Relaxed structures: ZnO

Biaxial strain was applied to ZnO in the (11-20) plane. Positive strain is tensile. The atoms and the rest of the lattice relaxed, so that the only stress is the imposed one.

ZnO (P63mc), relaxed in r2SCAN0:
{"group": "P6_3mc", "cell": {"a": 3.208, "c": 26.12}, "sites": [["O", "2a", 0, 0, 0.0752], ["O", "2a", 0, 0, 0.275], ["O", "2b", "1/3", "2/3", 0.175], ["O", "2b", "1/3", "2/3", 0.4752], ["O", "2b", "1/3", "2/3", 0.8751], ["Zn", "2a", 0, 0, 0.1998], ["Zn", "2a", 0, 0, 0.5], ["Zn", "2b", "1/3", "2/3", 0.1], ["Zn", "2b", "1/3", "2/3", 0.3999], ["Zn", "2b", "1/3", "2/3", 0.7998]]}

ZnO (P63mc), -1% biaxial strain in the (11-20) plane, relaxed in HSE06:
{"group": "Cmc2_1", "cell": {"a": 3.27, "b": 5.546, "c": 26.078}, "sites": [["O", "4a", 0, 0.0089, 0.7248], ["O", "4a", 0, 0.011, 0.9245], ["O", "4a", 0, 0.329, 0.5246], ["O", "4a", 0, 0.3311, 0.1247], ["O", "4a", 0, 0.3489, 0.8247], ["Zn", "4a", 0, 0.0077, 0.0002], ["Zn", "4a", 0, 0.0122, 0.8005], ["Zn", "4a", 0, 0.3278, 0.2004], ["Zn", "4a", 0, 0.3323, 0.6003], ["Zn", "4a", 0, 0.3478, 0.9002]]}

ZnO (P63mc), -1% biaxial strain in the (11-20) plane, relaxed in PBEsol:
{"group": "Cmc2_1", "cell": {"a": 3.256, "b": 5.519, "c": 25.966}, "sites": [["O", "4a", 0, 0.0093, 0.7247], ["O", "4a", 0, 0.0111, 0.9246], ["O", "4a", 0, 0.329, 0.5246], ["O", "4a", 0, 0.3309, 0.1247], ["O", "4a", 0, 0.3495, 0.8247], ["Zn", "4a", 0, 0.008, 0.0003], ["Zn", "4a", 0, 0.0125, 0.8004], ["Zn", "4a", 0, 0.3277, 0.2004], ["Zn", "4a", 0, 0.3322, 0.6003], ["Zn", "4a", 0, 0.3482, 0.9003]]}

ZnO (P63mc), -1% biaxial strain in the (11-20) plane, relaxed in r2SCAN:
{"group": "Cmc2_1", "cell": {"a": 3.26, "b": 5.525, "c": 25.984}, "sites": [["O", "4a", 0, 0.0093, 0.7247], ["O", "4a", 0, 0.0114, 0.9246], ["O", "4a", 0, 0.3289, 0.5246], ["O", "4a", 0, 0.3309, 0.1247], ["O", "4a", 0, 0.3497, 0.8247], ["Zn", "4a", 0, 0.008, 0.0003], ["Zn", "4a", 0, 0.0126, 0.8004], ["Zn", "4a", 0, 0.3276, 0.2004], ["Zn", "4a", 0, 0.3322, 0.6003], ["Zn", "4a", 0, 0.3485, 0.9003]]}

ZnO (P63mc), -1% biaxial strain in the (11-20) plane, relaxed in r2SCAN+D4:
{"group": "Cmc2_1", "cell": {"a": 3.252, "b": 5.51, "c": 25.914}, "sites": [["O", "4a", 0, 0.0095, 0.7247], ["O", "4a", 0, 0.0117, 0.9245], ["O", "4a", 0, 0.3288, 0.5246], ["O", "4a", 0, 0.3309, 0.1246], ["O", "4a", 0, 0.3501, 0.8247], ["Zn", "4a", 0, 0.0083, 0.0003], ["Zn", "4a", 0, 0.013, 0.8004], ["Zn", "4a", 0, 0.3275, 0.2004], ["Zn", "4a", 0, 0.3321, 0.6003], ["Zn", "4a", 0, 0.3489, 0.9003]]}

ZnO (P63mc), -1% biaxial strain in the (11-20) plane, relaxed in r2SCAN0:
{"group": "Cmc2_1", "cell": {"a": 3.245, "b": 5.501, "c": 25.861}, "sites": [["O", "4a", 0, 0.0093, 0.7247], ["O", "4a", 0, 0.0117, 0.9245], ["O", "4a", 0, 0.3287, 0.5246], ["O", "4a", 0, 0.331, 0.1247], ["O", "4a", 0, 0.3497, 0.8247], ["Zn", "4a", 0, 0.0081, 0.0003], ["Zn", "4a", 0, 0.0128, 0.8005], ["Zn", "4a", 0, 0.3275, 0.2004], ["Zn", "4a", 0, 0.3322, 0.6003], ["Zn", "4a", 0, 0.3486, 0.9003]]}

ZnO (P63mc), -0.5% biaxial strain in the (11-20) plane, relaxed in HSE06:
{"group": "Cmc2_1", "cell": {"a": 3.252, "b": 5.574, "c": 26.21}, "sites": [["O", "4a", 0, 0.0043, 0.7249], ["O", "4a", 0, 0.0053, 0.9247], ["O", "4a", 0, 0.3312, 0.5247], ["O", "4a", 0, 0.3322, 0.1248], ["O", "4a", 0, 0.3409, 0.8249], ["Zn", "4a", 0, 0.0037, 0.0001], ["Zn", "4a", 0, 0.0059, 0.8004], ["Zn", "4a", 0, 0.3306, 0.2003], ["Zn", "4a", 0, 0.3328, 0.6002], ["Zn", "4a", 0, 0.3403, 0.9001]]}

ZnO (P63mc), -0.5% biaxial strain in the (11-20) plane, relaxed in PBEsol:
{"group": "Cmc2_1", "cell": {"a": 3.237, "b": 5.547, "c": 26.097}, "sites": [["O", "4a", 0, 0.0044, 0.7248], ["O", "4a", 0, 0.0053, 0.9247], ["O", "4a", 0, 0.3313, 0.5248], ["O", "4a", 0, 0.3321, 0.1248], ["O", "4a", 0, 0.3411, 0.8249], ["Zn", "4a", 0, 0.0038, 0.0002], ["Zn", "4a", 0, 0.0059, 0.8003], ["Zn", "4a", 0, 0.3307, 0.2002], ["Zn", "4a", 0, 0.3327, 0.6002], ["Zn", "4a", 0, 0.3405, 0.9002]]}

ZnO (P63mc), -0.5% biaxial strain in the (11-20) plane, relaxed in r2SCAN:
{"group": "Cmc2_1", "cell": {"a": 3.241, "b": 5.553, "c": 26.115}, "sites": [["O", "4a", 0, 0.0045, 0.7248], ["O", "4a", 0, 0.0054, 0.9247], ["O", "4a", 0, 0.3312, 0.5247], ["O", "4a", 0, 0.3321, 0.1248], ["O", "4a", 0, 0.3412, 0.8249], ["Zn", "4a", 0, 0.0039, 0.0002], ["Zn", "4a", 0, 0.006, 0.8003], ["Zn", "4a", 0, 0.3306, 0.2003], ["Zn", "4a", 0, 0.3328, 0.6002], ["Zn", "4a", 0, 0.3406, 0.9002]]}

ZnO (P63mc), -0.5% biaxial strain in the (11-20) plane, relaxed in r2SCAN+D4:
{"group": "Cmc2_1", "cell": {"a": 3.232, "b": 5.538, "c": 26.044}, "sites": [["O", "4a", 0, 0.0045, 0.7248], ["O", "4a", 0, 0.0055, 0.9247], ["O", "4a", 0, 0.3312, 0.5247], ["O", "4a", 0, 0.3321, 0.1248], ["O", "4a", 0, 0.3413, 0.8249], ["Zn", "4a", 0, 0.004, 0.0002], ["Zn", "4a", 0, 0.0061, 0.8003], ["Zn", "4a", 0, 0.3306, 0.2003], ["Zn", "4a", 0, 0.3327, 0.6002], ["Zn", "4a", 0, 0.3407, 0.9002]]}

ZnO (P63mc), -0.5% biaxial strain in the (11-20) plane, relaxed in r2SCAN0:
{"group": "Cmc2_1", "cell": {"a": 3.226, "b": 5.529, "c": 25.991}, "sites": [["O", "4a", 0, 0.0044, 0.7249], ["O", "4a", 0, 0.0054, 0.9246], ["O", "4a", 0, 0.3312, 0.5247], ["O", "4a", 0, 0.3322, 0.1248], ["O", "4a", 0, 0.341, 0.8249], ["Zn", "4a", 0, 0.0038, 0.0001], ["Zn", "4a", 0, 0.006, 0.8004], ["Zn", "4a", 0, 0.3307, 0.2003], ["Zn", "4a", 0, 0.3328, 0.6002], ["Zn", "4a", 0, 0.3405, 0.9001]]}

ZnO (P63mc), +0.5% biaxial strain in the (11-20) plane, relaxed in HSE06:
{"group": "Cmc2_1", "cell": {"a": 3.218, "b": 5.63, "c": 26.473}, "sites": [["O", "4a", 0, 0.0039, 0.7251], ["O", "4a", 0, 0.0047, 0.9249], ["O", "4a", 0, 0.3265, 0.3251], ["O", "4a", 0, 0.3344, 0.625], ["O", "4a", 0, 0.3352, 0.025], ["Zn", "4a", 0, 0.0034, 0.9999], ["Zn", "4a", 0, 0.0052, 0.8001], ["Zn", "4a", 0, 0.327, 0.3999], ["Zn", "4a", 0, 0.3338, 0.1], ["Zn", "4a", 0, 0.3357, 0.7]]}

ZnO (P63mc), +0.5% biaxial strain in the (11-20) plane, relaxed in PBEsol:
{"group": "Cmc2_1", "cell": {"a": 3.2, "b": 5.603, "c": 26.359}, "sites": [["O", "4a", 0, 0.0041, 0.7251], ["O", "4a", 0, 0.0047, 0.925], ["O", "4a", 0, 0.3263, 0.3251], ["O", "4a", 0, 0.3345, 0.6251], ["O", "4a", 0, 0.3351, 0.025], ["Zn", "4a", 0, 0.0035, 0.9999], ["Zn", "4a", 0, 0.0053, 0.8], ["Zn", "4a", 0, 0.3269, 0.3999], ["Zn", "4a", 0, 0.3339, 0.0999], ["Zn", "4a", 0, 0.3357, 0.7]]}

ZnO (P63mc), +0.5% biaxial strain in the (11-20) plane, relaxed in r2SCAN:
{"group": "Cmc2_1", "cell": {"a": 3.204, "b": 5.609, "c": 26.378}, "sites": [["O", "4a", 0, 0.0041, 0.7251], ["O", "4a", 0, 0.0049, 0.925], ["O", "4a", 0, 0.3262, 0.3251], ["O", "4a", 0, 0.3345, 0.6251], ["O", "4a", 0, 0.3352, 0.025], ["Zn", "4a", 0, 0.0035, 0.9999], ["Zn", "4a", 0, 0.0054, 0.8], ["Zn", "4a", 0, 0.3267, 0.3999], ["Zn", "4a", 0, 0.3339, 0.0999], ["Zn", "4a", 0, 0.3357, 0.7]]}

ZnO (P63mc), +0.5% biaxial strain in the (11-20) plane, relaxed in r2SCAN+D4:
{"group": "Cmc2_1", "cell": {"a": 3.195, "b": 5.594, "c": 26.306}, "sites": [["O", "4a", 0, 0.0042, 0.7251], ["O", "4a", 0, 0.0051, 0.925], ["O", "4a", 0, 0.3259, 0.3251], ["O", "4a", 0, 0.3345, 0.6251], ["O", "4a", 0, 0.3353, 0.025], ["Zn", "4a", 0, 0.0037, 0.9999], ["Zn", "4a", 0, 0.0056, 0.8], ["Zn", "4a", 0, 0.3265, 0.3999], ["Zn", "4a", 0, 0.3339, 0.0999], ["Zn", "4a", 0, 0.3358, 0.7]]}

ZnO (P63mc), +0.5% biaxial strain in the (11-20) plane, relaxed in r2SCAN0:
{"group": "Cmc2_1", "cell": {"a": 3.19, "b": 5.585, "c": 26.252}, "sites": [["O", "4a", 0, 0.0041, 0.7251], ["O", "4a", 0, 0.005, 0.9249], ["O", "4a", 0, 0.3262, 0.3251], ["O", "4a", 0, 0.3344, 0.625], ["O", "4a", 0, 0.3352, 0.025], ["Zn", "4a", 0, 0.0035, 0.9999], ["Zn", "4a", 0, 0.0055, 0.8001], ["Zn", "4a", 0, 0.3267, 0.3999], ["Zn", "4a", 0, 0.3339, 0.1], ["Zn", "4a", 0, 0.3358, 0.7]]}

ZnO (P63mc), +1% biaxial strain in the (11-20) plane, relaxed in HSE06:
{"group": "Cmc2_1", "cell": {"a": 3.202, "b": 5.658, "c": 26.605}, "sites": [["O", "4a", 0, 0.0075, 0.7252], ["O", "4a", 0, 0.009, 0.925], ["O", "4a", 0, 0.3203, 0.3252], ["O", "4a", 0, 0.3354, 0.6251], ["O", "4a", 0, 0.3368, 0.0251], ["Zn", "4a", 0, 0.0065, 0.9998], ["Zn", "4a", 0, 0.01, 0.8], ["Zn", "4a", 0, 0.3212, 0.3998], ["Zn", "4a", 0, 0.3343, 0.0999], ["Zn", "4a", 0, 0.3378, 0.6999]]}

ZnO (P63mc), +1% biaxial strain in the (11-20) plane, relaxed in PBEsol:
{"group": "Cmc2_1", "cell": {"a": 3.183, "b": 5.631, "c": 26.49}, "sites": [["O", "4a", 0, 0.008, 0.7252], ["O", "4a", 0, 0.0092, 0.9251], ["O", "4a", 0, 0.3196, 0.3252], ["O", "4a", 0, 0.3356, 0.6252], ["O", "4a", 0, 0.3368, 0.0251], ["Zn", "4a", 0, 0.0068, 0.9998], ["Zn", "4a", 0, 0.0103, 0.7999], ["Zn", "4a", 0, 0.3207, 0.3998], ["Zn", "4a", 0, 0.3344, 0.0998], ["Zn", "4a", 0, 0.3379, 0.6999]]}

ZnO (P63mc), +1% biaxial strain in the (11-20) plane, relaxed in r2SCAN:
{"group": "Cmc2_1", "cell": {"a": 3.186, "b": 5.636, "c": 26.509}, "sites": [["O", "4a", 0, 0.008, 0.7252], ["O", "4a", 0, 0.0094, 0.9251], ["O", "4a", 0, 0.3195, 0.3252], ["O", "4a", 0, 0.3356, 0.6252], ["O", "4a", 0, 0.3369, 0.0251], ["Zn", "4a", 0, 0.0069, 0.9998], ["Zn", "4a", 0, 0.0105, 0.7999], ["Zn", "4a", 0, 0.3205, 0.3998], ["Zn", "4a", 0, 0.3344, 0.0998], ["Zn", "4a", 0, 0.338, 0.6999]]}

ZnO (P63mc), +1% biaxial strain in the (11-20) plane, relaxed in r2SCAN+D4:
{"group": "Cmc2_1", "cell": {"a": 3.177, "b": 5.621, "c": 26.437}, "sites": [["O", "4a", 0, 0.0082, 0.7252], ["O", "4a", 0, 0.0097, 0.9251], ["O", "4a", 0, 0.3191, 0.3252], ["O", "4a", 0, 0.3356, 0.6252], ["O", "4a", 0, 0.337, 0.0251], ["Zn", "4a", 0, 0.0071, 0.9998], ["Zn", "4a", 0, 0.0107, 0.7999], ["Zn", "4a", 0, 0.3201, 0.3998], ["Zn", "4a", 0, 0.3345, 0.0998], ["Zn", "4a", 0, 0.3381, 0.6999]]}

ZnO (P63mc), +1% biaxial strain in the (11-20) plane, relaxed in r2SCAN0:
{"group": "Cmc2_1", "cell": {"a": 3.173, "b": 5.612, "c": 26.383}, "sites": [["O", "4a", 0, 0.0079, 0.7252], ["O", "4a", 0, 0.0096, 0.925], ["O", "4a", 0, 0.3195, 0.3252], ["O", "4a", 0, 0.3355, 0.6252], ["O", "4a", 0, 0.337, 0.0251], ["Zn", "4a", 0, 0.0069, 0.9998], ["Zn", "4a", 0, 0.0106, 0.8], ["Zn", "4a", 0, 0.3205, 0.3998], ["Zn", "4a", 0, 0.3344, 0.0998], ["Zn", "4a", 0, 0.3381, 0.6999]]}

ZnO (P63mc), +1% biaxial strain in the (11-20) plane, other dimensions held, relaxed in HSE06:
{"group": "Cmc2_1", "cell": {"a": 3.235, "b": 5.658, "c": 26.605}, "sites": [["O", "4a", 0, 0.0035, 0.7251], ["O", "4a", 0, 0.0041, 0.9249], ["O", "4a", 0, 0.3272, 0.3251], ["O", "4a", 0, 0.3343, 0.625], ["O", "4a", 0, 0.3348, 0.025], ["Zn", "4a", 0, 0.003, 0.9999], ["Zn", "4a", 0, 0.0046, 0.8001], ["Zn", "4a", 0, 0.3277, 0.3999], ["Zn", "4a", 0, 0.3338, 0.1], ["Zn", "4a", 0, 0.3354, 0.7]]}

ZnO (P63mc), +1% biaxial strain in the (11-20) plane, other dimensions held, relaxed in r2SCAN:
{"group": "Cmc2_1", "cell": {"a": 3.222, "b": 5.636, "c": 26.509}, "sites": [["O", "4a", 0, 0.0036, 0.7251], ["O", "4a", 0, 0.0041, 0.9249], ["O", "4a", 0, 0.3271, 0.3251], ["O", "4a", 0, 0.3344, 0.625], ["O", "4a", 0, 0.3348, 0.025], ["Zn", "4a", 0, 0.003, 0.9999], ["Zn", "4a", 0, 0.0046, 0.8001], ["Zn", "4a", 0, 0.3276, 0.3999], ["Zn", "4a", 0, 0.3338, 0.1], ["Zn", "4a", 0, 0.3353, 0.7]]}

ZnO (P63mc), +1% biaxial strain in the (11-20) plane, other dimensions held, relaxed in r2SCAN+D4:
{"group": "Cmc2_1", "cell": {"a": 3.213, "b": 5.621, "c": 26.437}, "sites": [["O", "4a", 0, 0.0038, 0.7251], ["O", "4a", 0, 0.0046, 0.9249], ["O", "4a", 0, 0.3267, 0.3251], ["O", "4a", 0, 0.3344, 0.625], ["O", "4a", 0, 0.3351, 0.025], ["Zn", "4a", 0, 0.0033, 0.9999], ["Zn", "4a", 0, 0.0051, 0.8001], ["Zn", "4a", 0, 0.3272, 0.3999], ["Zn", "4a", 0, 0.3338, 0.1], ["Zn", "4a", 0, 0.3356, 0.7]]}

ZnO (P63mc), +1% biaxial strain in the (11-20) plane, other dimensions held, relaxed in r2SCAN0:
{"group": "Cmc2_1", "cell": {"a": 3.208, "b": 5.612, "c": 26.383}, "sites": [["O", "4a", 0, 0.0037, 0.7251], ["O", "4a", 0, 0.0044, 0.9249], ["O", "4a", 0, 0.3269, 0.3251], ["O", "4a", 0, 0.3344, 0.625], ["O", "4a", 0, 0.335, 0.025], ["Zn", "4a", 0, 0.0032, 0.9999], ["Zn", "4a", 0, 0.0049, 0.8001], ["Zn", "4a", 0, 0.3273, 0.3999], ["Zn", "4a", 0, 0.3338, 0.1], ["Zn", "4a", 0, 0.3355, 0.7]]}
